Relaxed structures: Al2NP

In Al2NP, every Al atom was replaced by B, Ga or In. Each began in the structure of Al2NP, and the atoms and the lattice relaxed within its symmetry.

Al2NP (R3m), relaxed in AM05 (ABINIT):
{"group": "R3m", "cell": {"a": 3.445, "c": 17.419}, "sites": [["Al", "3a", 0, 0, 0.5158], ["Al", "3a", 0, 0, 0.9874], ["N", "3a", 0, 0, 0.6248], ["P", "3a", 0, 0, 0.122]]}

Al2NP (R3m), relaxed in MS2 (GPAW):
{"group": "R3m", "cell": {"a": 3.47, "c": 17.342}, "sites": [["Al", "3a", 0, 0, 0.0121], ["Al", "3a", 0, 0, 0.4852], ["N", "3a", 0, 0, 0.3755], ["P", "3a", 0, 0, 0.8772]]}

Al2NP (R3m), relaxed in optB88-vdW (CP2K):
{"group": "R3m", "cell": {"a": 3.486, "c": 17.417}, "sites": [["Al", "3a", 0, 0, 0.0117], ["Al", "3a", 0, 0, 0.4854], ["N", "3a", 0, 0, 0.376], ["P", "3a", 0, 0, 0.8769]]}

B2NP (R3m), relaxed in AM05 (ABINIT):
{"group": "R3m", "cell": {"a": 2.89, "c": 14.411}, "sites": [["B", "3a", 0, 0, 0.0108], ["B", "3a", 0, 0, 0.4868], ["N", "3a", 0, 0, 0.3777], ["P", "3a", 0, 0, 0.8748]]}

B2NP (R3m), relaxed in MS2 (GPAW):
{"group": "R3m", "cell": {"a": 2.904, "c": 14.368}, "sites": [["B", "3a", 0, 0, 0.0103], ["B", "3a", 0, 0, 0.4876], ["N", "3a", 0, 0, 0.3779], ["P", "3a", 0, 0, 0.8743]]}

B2NP (R3m), relaxed in optB88-vdW (CP2K):
{"group": "R3m", "cell": {"a": 2.922, "c": 14.438}, "sites": [["B", "3a", 0, 0, 0.0099], ["B", "3a", 0, 0, 0.4881], ["N", "3a", 0, 0, 0.3779], ["P", "3a", 0, 0, 0.8742]]}

Ga2NP (R3m), relaxed in optB88-vdW (CP2K):
{"group": "R3m", "cell": {"a": 3.575, "c": 17.699}, "sites": [["Ga", "3a", 0, 0, 0.0104], ["Ga", "3a", 0, 0, 0.4879], ["N", "3a", 0, 0, 0.3757], ["P", "3a", 0, 0, 0.8761]]}

In2NP (R3m), relaxed in optB88-vdW (CP2K):
{"group": "R3m", "cell": {"a": 3.891, "c": 19.447}, "sites": [["In", "3a", 0, 0, 0.5122], ["In", "3a", 0, 0, 0.9897], ["N", "3a", 0, 0, 0.6254], ["P", "3a", 0, 0, 0.1227]]}

Ga2NP (R3m), held on the lattice of Al2NP, relaxed in r2SCAN (VASP):
{"group": "R3m", "cell": {"a": 3.458, "c": 17.355}, "sites": [["Ga", "3a", 0, 0, 0.0104], ["Ga", "3a", 0, 0, 0.4873], ["N", "3a", 0, 0, 0.3753], ["P", "3a", 0, 0, 0.877]]}

Ga2NP (R3m), held on the lattice of Al2NP, relaxed in optB88-vdW (CP2K):
{"group": "R3m", "cell": {"a": 3.486, "c": 17.416}, "sites": [["Ga", "3a", 0, 0, 0.0105], ["Ga", "3a", 0, 0, 0.4874], ["N", "3a", 0, 0, 0.375], ["P", "3a", 0, 0, 0.8771]]}
